Relaxed structures: SnS2

Superlattices of SnS2 and ZrS2 were built with (0001) interfaces. Each has n planes of Sn and then n of Zr, and n was varied. Each stands free: its atoms and lattice relaxed, so the two kinds of layer share one in-plane lattice. The two pure crystals are given unstrained, in the same structure.

SnS2 (P-3m1), relaxed in LDA (SIESTA):
{"group": "P-3m1", "cell": {"a": 3.669, "c": 5.56}, "sites": [["S", "2d", "1/3", "2/3", 0.2663], ["Sn", "1a", 0, 0, 0]]}

ZrSnS4 (P-3m1), 1 + 1 superlattice, relaxed in r2SCAN+D3(BJ) (VASP):
{"group": "P-3m1", "cell": {"a": 3.665, "c": 11.755}, "sites": [["S", "2d", "1/3", "2/3", 0.3759], ["S", "2d", "1/3", "2/3", 0.8772], ["Sn", "1b", 0, 0, 0.5], ["Zr", "1a", 0, 0, 0]]}

ZrSnS4 (P-3m1), 1 + 1 superlattice, relaxed in rev-vdW-DF2 (VASP):
{"group": "P-3m1", "cell": {"a": 3.67, "c": 11.663}, "sites": [["S", "2d", "1/3", "2/3", 0.3724], ["S", "2d", "1/3", "2/3", 0.8754], ["Sn", "1b", 0, 0, 0.5], ["Zr", "1a", 0, 0, 0]]}

ZrSnS4 (P-3m1), 1 + 1 superlattice, relaxed in r2SCAN+rVV10 (VASP):
{"group": "P-3m1", "cell": {"a": 3.666, "c": 11.785}, "sites": [["S", "2d", "1/3", "2/3", 0.376], ["S", "2d", "1/3", "2/3", 0.8772], ["Sn", "1b", 0, 0, 0.5], ["Zr", "1a", 0, 0, 0]]}

ZrSnS4 (P-3m1), 1 + 1 superlattice, relaxed in LDA (SIESTA):
{"group": "P-3m1", "cell": {"a": 3.629, "c": 11.226}, "sites": [["S", "2d", "1/3", "2/3", 0.367], ["S", "2d", "1/3", "2/3", 0.8715], ["Sn", "1b", 0, 0, 0.5], ["Zr", "1a", 0, 0, 0]]}

ZrSnS4 (P-3m1), 2 + 2 superlattice, relaxed in r2SCAN+D3(BJ) (VASP):
{"group": "P-3m1", "cell": {"a": 3.665, "c": 23.53}, "sites": [["S", "2d", "1/3", "2/3", 0.0628], ["S", "2d", "1/3", "2/3", 0.3119], ["S", "2d", "1/3", "2/3", 0.564], ["S", "2d", "1/3", "2/3", 0.8145], ["Sn", "2c", 0, 0, 0.374], ["Zr", "2c", 0, 0, 0.1241]]}

ZrSnS4 (P-3m1), 2 + 2 superlattice, relaxed in rev-vdW-DF2 (VASP):
{"group": "P-3m1", "cell": {"a": 3.671, "c": 23.338}, "sites": [["S", "2d", "1/3", "2/3", 0.0618], ["S", "2d", "1/3", "2/3", 0.3101], ["S", "2d", "1/3", "2/3", 0.5623], ["S", "2d", "1/3", "2/3", 0.8137], ["Sn", "2c", 0, 0, 0.3739], ["Zr", "2c", 0, 0, 0.1241]]}

ZrSnS4 (P-3m1), 2 + 2 superlattice, relaxed in r2SCAN+rVV10 (VASP):
{"group": "P-3m1", "cell": {"a": 3.666, "c": 23.588}, "sites": [["S", "2d", "1/3", "2/3", 0.0629], ["S", "2d", "1/3", "2/3", 0.3121], ["S", "2d", "1/3", "2/3", 0.564], ["S", "2d", "1/3", "2/3", 0.8144], ["Sn", "2c", 0, 0, 0.3741], ["Zr", "2c", 0, 0, 0.1243]]}

ZrSnS4 (P-3m1), 2 + 2 superlattice, relaxed in LDA (SIESTA):
{"group": "P-3m1", "cell": {"a": 3.631, "c": 22.413}, "sites": [["S", "2d", "1/3", "2/3", 0.0605], ["S", "2d", "1/3", "2/3", 0.3084], ["S", "2d", "1/3", "2/3", 0.5583], ["S", "2d", "1/3", "2/3", 0.8109], ["Sn", "2c", 0, 0, 0.375], ["Zr", "2c", 0, 0, 0.1247]]}
